Relaxed structures: AgCuHgSnS4

In AgCuHgSnS4, one Cu atom in 8 was replaced by Mn or Zn. All runs used one cell of 64 atoms, in which the atoms and the lattice relaxed.

AgCuHgSnS4 (I-4), relaxed in r2SCAN+rVV10 (our DFT code):
{"group": "I-4", "cell": {"a": 5.711, "c": 11.077}, "sites": [["Ag", "2a", 0, 0, 0], ["Cu", "2b", 0, 0, 0.5], ["Hg", "2d", 0, 0.5, 0.75], ["S", "8g", 0.2204, 0.7577, 0.3828], ["Sn", "2c", 0, 0.5, 0.25]]}

AgCuHgSnS4 (I-4), relaxed in r2SCANh (VASP):
{"group": "I-4", "cell": {"a": 5.717, "c": 11.163}, "sites": [["Ag", "2a", 0, 0, 0], ["Cu", "2b", 0, 0, 0.5], ["Hg", "2d", 0, 0.5, 0.75], ["S", "8g", 0.2197, 0.756, 0.3811], ["Sn", "2c", 0, 0.5, 0.25]]}

Mn substituting for Cu in AgCuHgSnS4 (I-4), 1 in 8, spin-polarized, relaxed in r2SCAN (our DFT code):
{"group": "I-4", "cell": {"a": 11.534, "c": 22.295}, "sites": [["Ag", "2c", 0, 0.5, 0.25], ["Ag", "2d", 0, 0.5, 0.75], ["Ag", "4e", 0, 0, 0.2518], ["Ag", "8g", 0.2481, 0.2497, 0.5015], ["Cu", "2b", 0, 0, 0.5], ["Cu", "4f", 0, 0.5, 0.5004], ["Cu", "8g", 0.2496, 0.2503, 0.7499], ["Hg", "8g", 0.0006, 0.7512, 0.6253], ["Hg", "8g", 0.0065, 0.2583, 0.1292], ["Mn", "2a", 0, 0, 0], ["S", "8g", 0.109, 0.6217, 0.4419], ["S", "8g", 0.1098, 0.6206, 0.9409], ["S", "8g", 0.1102, 0.1208, 0.4417], ["S", "8g", 0.116, 0.1242, 0.9376], ["S", "8g", 0.1279, 0.8604, 0.8076], ["S", "8g", 0.128, 0.3585, 0.3082], ["S", "8g", 0.1291, 0.8592, 0.3089], ["S", "8g", 0.1292, 0.3605, 0.8082], ["Sn", "8g", 0.0004, 0.249, 0.3754], ["Sn", "8g", 0.0015, 0.7474, 0.8736]]}

Mn substituting for Cu in AgCuHgSnS4 (I-4), 1 in 8, spin-polarized, relaxed in PBEsol (our DFT code):
{"group": "I-4", "cell": {"a": 11.395, "c": 22.154}, "sites": [["Ag", "2c", 0, 0.5, 0.25], ["Ag", "2d", 0, 0.5, 0.75], ["Ag", "4e", 0, 0, 0.2516], ["Ag", "8g", 0.2486, 0.25, 0.5012], ["Cu", "2b", 0, 0, 0.5], ["Cu", "4f", 0, 0.5, 0.5004], ["Cu", "8g", 0.2499, 0.25, 0.2499], ["Hg", "8g", 0.0006, 0.751, 0.6252], ["Hg", "8g", 0.0049, 0.2558, 0.1276], ["Mn", "2a", 0, 0, 0], ["S", "8g", 0.1113, 0.6208, 0.443], ["S", "8g", 0.1121, 0.6196, 0.9421], ["S", "8g", 0.1122, 0.1204, 0.4427], ["S", "8g", 0.1163, 0.1225, 0.9399], ["S", "8g", 0.1289, 0.8627, 0.8067], ["S", "8g", 0.1289, 0.3611, 0.3074], ["S", "8g", 0.1298, 0.8613, 0.3078], ["S", "8g", 0.1302, 0.3625, 0.8071], ["Sn", "8g", 0.0002, 0.2494, 0.3754], ["Sn", "8g", 0.0015, 0.7477, 0.8737]]}

Mn substituting for Cu in AgCuHgSnS4 (I-4), 1 in 8, spin-polarized, relaxed in r2SCAN+rVV10 (our DFT code):
{"group": "I-4", "cell": {"a": 11.482, "c": 22.138}, "sites": [["Ag", "2c", 0, 0.5, 0.25], ["Ag", "2d", 0, 0.5, 0.75], ["Ag", "4e", 0, 0, 0.2523], ["Ag", "8g", 0.2485, 0.2501, 0.5015], ["Cu", "2b", 0, 0, 0.5], ["Cu", "4f", 0, 0.5, 0.5005], ["Cu", "8g", 0.2495, 0.7498, 0.7502], ["Hg", "8g", 0.0007, 0.7512, 0.6252], ["Hg", "8g", 0.0067, 0.2586, 0.1293], ["Mn", "2a", 0, 0, 0], ["S", "8g", 0.1093, 0.6215, 0.4423], ["S", "8g", 0.1101, 0.6205, 0.9411], ["S", "8g", 0.1108, 0.1208, 0.442], ["S", "8g", 0.1167, 0.1238, 0.9377], ["S", "8g", 0.1277, 0.861, 0.8073], ["S", "8g", 0.128, 0.3586, 0.3079], ["S", "8g", 0.1294, 0.3609, 0.808], ["S", "8g", 0.1295, 0.8594, 0.3088], ["Sn", "8g", 0.0004, 0.2489, 0.3755], ["Sn", "8g", 0.0014, 0.7475, 0.8735]]}

Zn substituting for Cu in AgCuHgSnS4 (I-4), 1 in 8, relaxed in r2SCAN (our DFT code):
{"group": "I-4", "cell": {"a": 11.536, "c": 22.215}, "sites": [["Ag", "2c", 0, 0.5, 0.25], ["Ag", "2d", 0, 0.5, 0.75], ["Ag", "4e", 0, 0, 0.2518], ["Ag", "8g", 0.2485, 0.2501, 0.5011], ["Cu", "2b", 0, 0, 0.5], ["Cu", "4f", 0, 0.5, 0.5005], ["Cu", "8g", 0.2496, 0.2501, 0.7501], ["Hg", "8g", 0.0009, 0.7507, 0.6256], ["Hg", "8g", 0.0062, 0.2574, 0.1281], ["S", "8g", 0.1088, 0.622, 0.4422], ["S", "8g", 0.1101, 0.6206, 0.9411], ["S", "8g", 0.1106, 0.1208, 0.4416], ["S", "8g", 0.1137, 0.1217, 0.9394], ["S", "8g", 0.1281, 0.3591, 0.8087], ["S", "8g", 0.1285, 0.8607, 0.8075], ["S", "8g", 0.1285, 0.359, 0.3085], ["S", "8g", 0.1291, 0.8593, 0.3089], ["Sn", "8g", 0.0005, 0.249, 0.3755], ["Sn", "8g", 0.0025, 0.7491, 0.8744], ["Zn", "2a", 0, 0, 0]]}

Zn substituting for Cu in AgCuHgSnS4 (I-4), 1 in 8, relaxed in PBEsol (our DFT code):
{"group": "I-4", "cell": {"a": 11.404, "c": 22.094}, "sites": [["Ag", "2c", 0, 0.5, 0.25], ["Ag", "2d", 0, 0.5, 0.75], ["Ag", "4e", 0, 0, 0.2517], ["Ag", "8g", 0.2485, 0.25, 0.5012], ["Cu", "2b", 0, 0, 0.5], ["Cu", "4f", 0, 0.5, 0.5004], ["Cu", "8g", 0.2497, 0.2499, 0.7502], ["Hg", "8g", 0.0008, 0.7509, 0.6253], ["Hg", "8g", 0.0056, 0.2559, 0.1272], ["S", "8g", 0.111, 0.6211, 0.4433], ["S", "8g", 0.1123, 0.1203, 0.4427], ["S", "8g", 0.1124, 0.6195, 0.9424], ["S", "8g", 0.116, 0.1222, 0.9402], ["S", "8g", 0.1293, 0.3615, 0.8076], ["S", "8g", 0.1293, 0.3616, 0.3076], ["S", "8g", 0.1294, 0.8629, 0.8063], ["S", "8g", 0.13, 0.8615, 0.3077], ["Sn", "8g", 0.0003, 0.2492, 0.3753], ["Sn", "8g", 0.0031, 0.7485, 0.874], ["Zn", "2a", 0, 0, 0]]}

Zn substituting for Cu in AgCuHgSnS4 (I-4), 1 in 8, relaxed in r2SCAN+rVV10 (our DFT code):
{"group": "I-4", "cell": {"a": 11.487, "c": 22.054}, "sites": [["Ag", "2c", 0, 0.5, 0.25], ["Ag", "2d", 0, 0.5, 0.75], ["Ag", "4e", 0, 0, 0.2522], ["Ag", "8g", 0.2488, 0.2505, 0.501], ["Cu", "2b", 0, 0, 0.5], ["Cu", "4f", 0, 0.5, 0.5006], ["Cu", "8g", 0.2497, 0.2502, 0.7501], ["Hg", "8g", 0.001, 0.7506, 0.6256], ["Hg", "8g", 0.0064, 0.2575, 0.1281], ["S", "8g", 0.1091, 0.6219, 0.4426], ["S", "8g", 0.1105, 0.6205, 0.9413], ["S", "8g", 0.1111, 0.1207, 0.4419], ["S", "8g", 0.1143, 0.1213, 0.9394], ["S", "8g", 0.1282, 0.3594, 0.8085], ["S", "8g", 0.1284, 0.8613, 0.8072], ["S", "8g", 0.1285, 0.3593, 0.3083], ["S", "8g", 0.1294, 0.8594, 0.3087], ["Sn", "8g", 0.0005, 0.2489, 0.3756], ["Sn", "8g", 0.0025, 0.7493, 0.8743], ["Zn", "2a", 0, 0, 0]]}

Zn substituting for Cu in AgCuHgSnS4 (I-4), 1 in 8, relaxed in HSE06 (VASP):
{"group": "I-4", "cell": {"a": 11.52, "c": 22.467}, "sites": [["Ag", "2c", 0, 0.5, 0.25], ["Ag", "2d", 0, 0.5, 0.75], ["Ag", "4e", 0, 0, 0.2513], ["Ag", "8g", 0.2487, 0.2498, 0.5012], ["Cu", "2b", 0, 0, 0.5], ["Cu", "4f", 0, 0.5, 0.5004], ["Cu", "8g", 0.2495, 0.25, 0.75], ["Hg", "8g", 0.0007, 0.7509, 0.6256], ["Hg", "8g", 0.0053, 0.2568, 0.1277], ["S", "8g", 0.1093, 0.6235, 0.4405], ["S", "8g", 0.1108, 0.6222, 0.9398], ["S", "8g", 0.1111, 0.1225, 0.4401], ["S", "8g", 0.1129, 0.123, 0.9386], ["S", "8g", 0.1268, 0.3597, 0.8103], ["S", "8g", 0.127, 0.3596, 0.31], ["S", "8g", 0.1272, 0.8612, 0.8094], ["S", "8g", 0.1274, 0.8601, 0.3102], ["Sn", "8g", 0.0005, 0.2489, 0.3753], ["Sn", "8g", 0.0026, 0.7489, 0.8744], ["Zn", "2a", 0, 0, 0]]}
